Relaxed structures: YCuO3

One point defect at a time was put into YCuO3: O vacancy (next to 1 Cu); O interstitial. The perfect cell has 40 atoms. Its lattice was held, and the atoms relaxed.

YCuO3 (Pnma), relaxed in r2SCAN+D3(BJ):
{"group": "Pnma", "cell": {"a": 6.173, "b": 6.959, "c": 5.176}, "sites": [["Cu", "4a", 0, 0, 0], ["O", "4c", 0.0433, 0.75, 0.1185], ["O", "8d", 0.1572, 0.5495, 0.7068], ["Y", "4c", 0.103, 0.25, 0.4749]]}

A neutral O vacancy (next to 1 Cu) in YCuO3 (Pnma), 40-atom cell, spin-polarized, relaxed in r2SCAN:
39
Lattice="-6.2134 0 -5.1969 6.2134 0 -5.1969 0 -6.9645 -5.1969" pbc="T T T"
O -0.991 -6.678 -14.106
Y 0.622 -5.364 -13.262
O -0.205 -5.167 -11.113
Cu 0.035 -6.93 -10.466
Cu -0.103 -3.473 -10.372
Y -2.425 -5.21 -10.286
Y 3.753 -5.203 -10.251
O 0.299 -1.777 -9.786
O 2.117 -3.808 -9.35
O -4.038 -6.571 -9.342
O 2.148 -6.618 -9.32
O -4.096 -3.817 -9.277
O -0.946 -6.599 -8.929
O -1.03 -3.874 -8.732
O -2.83 -1.756 -8.413
O 3.303 -1.687 -8.322
Y 0.66 -5.217 -7.938
Cu -3.136 -6.878 -7.756
Cu -3.108 -3.475 -7.767
Cu 3.109 -3.486 -7.77
Cu -3.106 -0.019 -7.783
Y -0.656 -1.788 -7.651
O 2.836 -5.257 -7.167
O -3.511 -5.14 -7.091
O 0.984 -0.362 -6.783
O 1.012 -3.159 -6.718
O -2.12 -0.345 -6.261
O 4.073 -0.285 -6.263
O -2.183 -3.113 -6.217
O 4.172 -3.115 -6.236
O -0.235 -5.265 -5.809
Y 2.489 -1.722 -5.326
Cu 0.055 -3.499 -5.192
Y -3.687 -1.667 -5.194
Cu 6.17 -0.095 -5.244
O 0.277 -1.719 -4.635
O -0.879 -3.793 -3.609
Y -0.751 -1.647 -2.605
O 0.942 -0.575 -1.543

A neutral O vacancy (next to 1 Cu) in YCuO3 (Pnma), 40-atom cell, spin-polarized, relaxed in PBEsol (doubtful):
39
Lattice="-6.1762 0 -5.1724 6.1762 0 -5.1724 0 -6.9315 -5.1724" pbc="T T T"
O -1.006 -6.644 -14.029
Y 0.613 -5.336 -13.2
Cu 3.06 -6.856 -12.891
O -0.199 -5.163 -11.071
Cu 0.033 -6.914 -10.412
Cu 0.017 -3.492 -10.313
Y -2.387 -5.166 -10.227
Y 3.73 -5.176 -10.189
O 0.298 -1.772 -9.756
O 2.124 -6.58 -9.29
O -4.015 -6.534 -9.301
O 2.057 -3.784 -9.314
O -4.082 -3.803 -9.24
O -0.956 -6.578 -8.871
O -1.047 -3.857 -8.695
O -2.817 -1.744 -8.375
O 3.307 -1.685 -8.314
Y 0.635 -5.203 -7.895
Cu -3.083 -0.003 -7.756
Cu -3.082 -3.471 -7.732
Cu 3.062 -3.456 -7.736
Y -0.656 -1.783 -7.634
O 2.802 -5.207 -7.126
O -3.499 -5.136 -7.042
O 0.991 -0.377 -6.759
O 1.006 -3.137 -6.695
O -2.167 -3.099 -6.173
O 4.141 -3.104 -6.215
O -2.091 -0.328 -6.232
O 4.065 -0.287 -6.228
O -0.255 -5.221 -5.79
Y 2.469 -1.718 -5.298
Cu 0.04 -3.473 -5.165
Y -3.666 -1.638 -5.2
Cu 6.135 -0.079 -5.225
O 0.291 -1.715 -4.576
O -0.899 -3.78 -3.583
Y -0.735 -1.661 -2.549
O 0.966 -0.546 -1.551

A neutral O vacancy (next to 1 Cu) in YCuO3 (Pnma), 40-atom cell, spin-polarized, relaxed in r2SCAN+D3(BJ):
39
Lattice="-6.1728 0 -5.1761 6.1728 0 -5.1761 0 -6.9587 -5.1761" pbc="T T T"
O -0.992 -6.674 -14.046
Y 0.615 -5.357 -13.21
O -0.198 -5.164 -11.063
Cu 0.034 -6.924 -10.42
Cu -0.091 -3.474 -10.327
Y -2.415 -5.205 -10.243
Y 3.725 -5.2 -10.206
O 0.295 -1.777 -9.749
O -4.022 -6.566 -9.313
O 2.122 -6.614 -9.287
O 2.088 -3.806 -9.324
O -4.081 -3.813 -9.241
O -0.954 -6.596 -8.887
O -1.033 -3.871 -8.698
O -2.816 -1.754 -8.381
O 3.27 -1.69 -8.28
Y 0.65 -5.216 -7.905
Cu -3.087 -0.021 -7.754
Cu -3.111 -6.869 -7.728
Cu -3.09 -3.469 -7.734
Cu 3.09 -3.486 -7.745
Y -0.646 -1.785 -7.618
O 2.824 -5.254 -7.145
O -3.484 -5.13 -7.062
O 0.988 -0.361 -6.756
O 1.013 -3.157 -6.694
O -2.155 -3.109 -6.189
O 4.156 -3.113 -6.213
O -2.094 -0.344 -6.237
O 4.063 -0.285 -6.233
O -0.229 -5.257 -5.78
Y 2.477 -1.719 -5.315
Cu 0.052 -3.494 -5.171
Y -3.656 -1.665 -5.176
Cu 6.13 -0.093 -5.223
O 0.27 -1.719 -4.616
O -0.887 -3.79 -3.593
Y -0.743 -1.65 -2.585
O 0.948 -0.57 -1.54

A neutral O interstitial in YCuO3 (Pnma), 40-atom cell, spin-polarized, relaxed in r2SCAN:
41
Lattice="-6.2134 0 -5.1969 6.2134 0 -5.1969 0 -6.9645 -5.1969" pbc="T T T"
Cu -0.092 -6.94 -15.464
O -1.13 -6.574 -13.931
Cu -2.949 -6.959 -13.055
Y 0.605 -5.185 -13.097
Cu 3.073 -6.934 -12.971
O 0.868 -3.163 -11.897
O -0.315 -5.211 -11.002
Cu -0.033 -6.949 -10.405
Cu -0.057 -3.473 -10.375
Y 3.741 -5.183 -10.312
Y -2.496 -5.224 -10.244
O 0.293 -1.755 -9.757
O 2.195 -6.598 -9.357
O -4.125 -6.629 -9.325
O -4.102 -3.802 -9.319
O 2.155 -3.841 -9.282
O -1.017 -6.613 -8.894
O -0.974 -3.834 -8.836
O -2.667 -1.798 -8.541
O 3.331 -1.741 -8.305
Y 0.632 -5.129 -7.967
Cu -3.094 -3.458 -7.835
Cu 3.093 -3.509 -7.73
Y -0.606 -1.76 -7.637
O -3.419 -5.184 -7.193
O -4.485 -0.934 -7.157
O 2.805 -5.237 -7.136
O 0.977 -3.13 -6.713
O 0.971 -0.312 -6.719
O -2.163 -3.116 -6.286
O -2.065 -0.358 -6.252
O 4.086 -0.303 -6.271
O 4.065 -3.148 -6.23
O -0.272 -5.17 -5.761
Y 2.454 -1.714 -5.326
Cu -0.008 -3.451 -5.19
Y -3.686 -1.818 -5.181
O 0.263 -1.71 -4.583
O -1.005 -3.794 -3.681
Y -0.715 -1.777 -2.511
O 0.635 -0.148 -1.599

A neutral O interstitial in YCuO3 (Pnma), 40-atom cell, spin-polarized, relaxed in PBEsol:
41
Lattice="-6.1762 0 -5.1724 6.1762 0 -5.1724 0 -6.9315 -5.1724" pbc="T T T"
Cu -0.076 -6.9 -15.408
O -1.08 -6.555 -13.887
Cu -2.936 -6.918 -12.99
Y 0.616 -5.16 -13.042
Cu 3.056 -6.895 -12.907
O 0.873 -3.142 -11.857
O -0.313 -5.176 -10.958
Cu -0.034 -6.916 -10.356
Cu -0.063 -3.436 -10.336
Y -2.478 -5.196 -10.189
Y 3.71 -5.17 -10.248
O 0.317 -1.718 -9.702
O -4.1 -6.59 -9.296
O 2.147 -6.563 -9.314
O -4.09 -3.782 -9.281
O 2.118 -3.819 -9.257
O -1.023 -6.581 -8.837
O -0.981 -3.798 -8.791
O 5.153 -3.792 -8.828
O -2.651 -1.77 -8.5
O 3.3 -1.732 -8.263
Y 0.627 -5.104 -7.965
Cu -3.064 -3.439 -7.795
Cu 3.061 -3.498 -7.69
Y -0.598 -1.743 -7.589
O -3.4 -5.15 -7.142
O 2.777 -5.228 -7.097
O -4.482 -0.937 -7.095
O 0.988 -3.126 -6.688
O 0.985 -0.31 -6.695
O -2.115 -3.106 -6.242
O 4.052 -3.137 -6.188
O -2.028 -0.352 -6.214
O 4.065 -0.308 -6.223
O -0.284 -5.168 -5.758
Y 2.436 -1.706 -5.304
Cu -0.007 -3.449 -5.163
Y -3.634 -1.812 -5.154
O 0.262 -1.712 -4.551
Y -0.734 -1.785 -2.501
O 0.604 -0.159 -1.601

A neutral O interstitial in YCuO3 (Pnma), 40-atom cell, spin-polarized, relaxed in r2SCAN+D3(BJ):
41
Lattice="-6.1728 0 -5.1761 6.1728 0 -5.1761 0 -6.9587 -5.1761" pbc="T T T"
Cu -0.092 -6.934 -15.4
O -1.131 -6.563 -13.87
Cu -2.928 -6.954 -13.007
Y 0.598 -5.179 -13.048
Cu 3.054 -6.928 -12.92
O 0.879 -3.163 -11.848
O -0.307 -5.208 -10.955
Cu -0.032 -6.943 -10.361
Y 3.711 -5.177 -10.269
Cu -0.055 -3.473 -10.333
Y -2.486 -5.22 -10.199
O 0.285 -1.754 -9.72
O -4.113 -6.624 -9.29
O 2.166 -6.591 -9.324
O -4.088 -3.797 -9.286
O 2.13 -3.836 -9.248
O -1.021 -6.609 -8.855
O -0.979 -3.832 -8.799
O 5.162 -3.789 -8.838
O -2.648 -1.797 -8.513
O 3.302 -1.739 -8.266
Y 0.622 -5.127 -7.937
Cu -3.073 -3.454 -7.806
Cu 3.073 -3.508 -7.698
Y -0.596 -1.759 -7.603
O -3.39 -5.178 -7.169
O 2.789 -5.233 -7.109
O -4.452 -0.936 -7.138
O 0.98 -3.129 -6.688
O 0.975 -0.311 -6.694
O -2.137 -3.112 -6.26
O 4.051 -3.148 -6.202
O -2.045 -0.359 -6.223
O 4.072 -0.301 -6.241
O -0.265 -5.166 -5.735
Y 2.442 -1.713 -5.313
Cu -0.009 -3.448 -5.168
Y -3.659 -1.816 -5.162
O 0.257 -1.708 -4.565
Y -0.705 -1.775 -2.494
O 0.638 -0.144 -1.592
